Ba3Sr2CaO6 (P-62m)

Ba3Sr2CaO6 was modelled from BaSrO2 (P-6m2; itself made from BaO by substitution) by replacing 33.3% of the Sr by Ca in an ordered pattern.

How was it computed?
VASP relaxed the cell in r2SCAN, with PBE PAW potentials (O, Ca_sv, Sr_sv, Ba_sv_GW), a 520 eV cutoff, Gaussian smearing of 0.02 eV. That geometry also served for the hybrid HSEsol (VASP). A copy was also relaxed with PBEsol (VASP).

Computing times, on virtual CPUs of a shared Intel Xeon server
Method | k-points | One run
r2SCAN (VASP) | 5×5×4 | not given
r2SCAN (GPAW) | 5×5×4 | 6 min on 8 CPUs
PBEsol (VASP) | 5×5×4 | not given
LAK (VASP) | 5×5×4 | not given
HSEsol (VASP) | 3×3×3 | not given
One run is the wall time to compute the 12-atom cell from scratch, at fixed geometry with those k-points, plus any analysis of its bands, orbitals and charges, which differs between methods.

Where are the atoms?
{"space_group": "P-62m (No. 189)", "abc_angstrom": [6.286, 6.286, 6.374], "angles": [90, 90, 120], "sites": [["O", "6i", 0, 0.3219, 0.2655], ["Ca", "1b", 0, 0, 0.5], ["Sr", "2d", 0.3333, 0.6667, 0.5], ["Ba", "3f", 0, 0.6681, 0]]}

Ba has 6 O at 2.66 to 2.76 Å; Sr has 6 O at 2.60 Å; Ca has 6 O at 2.52 Å.

What is known of its stability?
At 0 K, the machine-learned potential SevenNet-0 finds no imaginary vibration at the zone centre. Its r2SCAN energy of mixing from BaSrO2 and BaCaO2 in the P-6m2 structure is +3 meV/atom.

What does the calculation predict?
Property | r2SCAN | HSEsol | PBEsol
Band gap (eV) | 3.15 | 4.03 | 2.68
Formation energy (eV/atom) | −2.844 | n/a | −2.688
Volume per atom (Å³) | 18.17 | n/a | 17.67
Harmonic-mean electron mass (m_e) | 0.651 | n/a | 0.626
Harmonic-mean hole mass (m_e) | 0.96 | n/a | 0.87

In r2SCAN the gap is indirect; the valence edge is mainly O p; the conduction edge is mainly Ba d and Sr d.